Relaxed structures: Li4Cl3Br

Hydrostatic pressure was applied to Li4Cl3Br. The atoms and the lattice relaxed at each pressure.

Li4Cl3Br (R-3m), relaxed in PBE (ABINIT):
{"group": "R-3m", "cell": {"a": 3.713, "c": 36.342}, "sites": [["Br", "3a", 0, 0, 0], ["Cl", "3b", 0, 0, 0.5], ["Cl", "6c", 0, 0, 0.2482], ["Li", "6c", 0, 0, 0.1259], ["Li", "6c", 0, 0, 0.3782]]}

Li4Cl3Br (R-3m), at 2 GPa, relaxed in PBE (ABINIT):
{"group": "R-3m", "cell": {"a": 3.642, "c": 35.631}, "sites": [["Br", "3a", 0, 0, 0], ["Cl", "3b", 0, 0, 0.5], ["Cl", "6c", 0, 0, 0.2476], ["Li", "6c", 0, 0, 0.1262], ["Li", "6c", 0, 0, 0.3786]]}

Li4Cl3Br (R-3m), at 4 GPa, relaxed in PBE (ABINIT):
{"group": "R-3m", "cell": {"a": 3.586, "c": 35.061}, "sites": [["Br", "3a", 0, 0, 0], ["Cl", "3b", 0, 0, 0.5], ["Cl", "6c", 0, 0, 0.2476], ["Li", "6c", 0, 0, 0.1262], ["Li", "6c", 0, 0, 0.3787]]}

Li4Cl3Br (R-3m), at 8 GPa, relaxed in PBE (ABINIT):
{"group": "R-3m", "cell": {"a": 3.498, "c": 34.198}, "sites": [["Br", "3a", 0, 0, 0], ["Cl", "3b", 0, 0, 0.5], ["Cl", "6c", 0, 0, 0.248], ["Li", "6c", 0, 0, 0.126], ["Li", "6c", 0, 0, 0.3786]]}
